ScRuPdIn (F-43m)

ScRuPdIn was derived from ScRhPdIn (I-4m2) by replacing Rh by Ru.

Method
r2SCAN: meta-GGA DFT (our DFT code), gave the structure
HSE06: hybrid DFT (our DFT code), relaxed for itself
PBEsol: plane-wave DFT (our DFT code), relaxed for itself
RPA@r2SCAN: random-phase approximation (VASP), at the r2SCAN geometry

Computing times, on virtual CPUs of a shared AMD EPYC server
Method | k-points | One run
r2SCAN (our DFT code) | 12×12×12 | 41 s on 1 CPU
r2SCAN (VASP) | 12×12×12 | not given
PBEsol (our DFT code) | 12×12×12 | 28 s on 1 CPU
r2SCAN+D3(BJ)-ATM (our DFT code) | 12×12×12 | 58 s on 1 CPU
MS0 (VASP) | 12×12×12 | not given
HSE06 (our DFT code) | 10×10×10 | 42 s on 6 CPUs
RPA@r2SCAN (VASP) | n/a | not given
One run is the wall time to compute the 4-atom cell from scratch, at fixed geometry with those k-points, plus any analysis of its bands, orbitals and charges, which differs between methods. The RPA's time for a cell covers about twenty starts of its program, on the primitive cell and several k-meshes, which count as one run.

The RPA's numerical error is about 5 meV per atom in a crystal with a clear gap and 15 in one without, or at times three times that, so it doesn't resolve smaller differences. The Fermi velocity is from interpolated bands, which at times puts it 10 to 20% too low. HSE06 tends to make a metal's bands too wide and its moments too large, so a GGA is often nearer to measurement. The density of states is a broadened average over interpolated bands, and can be 20% or more from the value at the Fermi level itself.

Structure
The crystal is cubic (F-43m). Its primitive cell in POSCAR format:
ScRuPdIn
1.0
-2.2778 2.2778 3.2213
2.2778 -2.2778 3.2213
2.2778 2.2778 -3.2213
Sc Ru Pd In
1 1 1 1
Direct
0 0 0
0.25 0.75 0.5
0.75 0.25 0.5
0.5 0.5 0

Stability
At 0 K, r2SCAN finds no imaginary vibration at the zone centre.

Properties
Property | r2SCAN | HSE06 | PBEsol | RPA@r2SCAN
Formation energy (eV/atom) | −0.657 | −0.780 | −0.591 | −0.651
Volume per atom (Å³) | 16.71 | 16.65 | 16.38 | n/a
Bulk modulus (GPa) | n/a | 153 | 157 | n/a
Density of states at E_F (states/eV per atom) | 0.29 | 0.22 | 0.31 | n/a
Shear modulus (GPa) | n/a | 73 | 64 | n/a
Debye temperature from elasticity (K) | n/a | 368 | 343 | n/a
Highest phonon at Γ (cm⁻¹) | 229 | 235 | 228 | n/a
Mean Fermi velocity (10⁵ m/s) | 4.5 | 5.2 | 4.3 | n/a

It has no band gap in r2SCAN. It has none in HSE06 either.